Relaxed structures: ScGa2AlO6

Hydrostatic pressure was applied to ScGa2AlO6. The atoms and the lattice relaxed at each pressure.

ScGa2AlO6 (P4/mmm), unstable to distortion according to a learned potential, relaxed in PBEsol (VASP):
{"group": "P4/mmm", "cell": {"a": 3.815, "c": 7.824}, "sites": [["Al", "1b", 0, 0, 0.5], ["Ga", "2h", 0.5, 0.5, 0.3005], ["O", "2e", 0, 0.5, 0.5], ["O", "2f", 0, 0.5, 0], ["O", "2g", 0, 0, 0.2688], ["Sc", "1a", 0, 0, 0]]}

ScGa2AlO6 (P4/mmm), at 3 GPa, relaxed in PBEsol (VASP):
{"group": "P4/mmm", "cell": {"a": 3.793, "c": 7.735}, "sites": [["Al", "1b", 0, 0, 0.5], ["Ga", "2h", 0.5, 0.5, 0.2968], ["O", "2e", 0, 0.5, 0.5], ["O", "2f", 0, 0.5, 0], ["O", "2g", 0, 0, 0.2681], ["Sc", "1a", 0, 0, 0]]}

ScGa2AlO6 (P4/mmm), at 6 GPa, relaxed in PBEsol (VASP):
{"group": "P4/mmm", "cell": {"a": 3.771, "c": 7.665}, "sites": [["Al", "1b", 0, 0, 0.5], ["Ga", "2h", 0.5, 0.5, 0.294], ["O", "2e", 0, 0.5, 0.5], ["O", "2f", 0, 0.5, 0], ["O", "2g", 0, 0, 0.2675], ["Sc", "1a", 0, 0, 0]]}

ScGa2AlO6 (P4/mmm), at 9 GPa, relaxed in PBEsol (VASP):
{"group": "P4/mmm", "cell": {"a": 3.75, "c": 7.61}, "sites": [["Al", "1b", 0, 0, 0.5], ["Ga", "2h", 0.5, 0.5, 0.2921], ["O", "2e", 0, 0.5, 0.5], ["O", "2f", 0, 0.5, 0], ["O", "2g", 0, 0, 0.2671], ["Sc", "1a", 0, 0, 0]]}
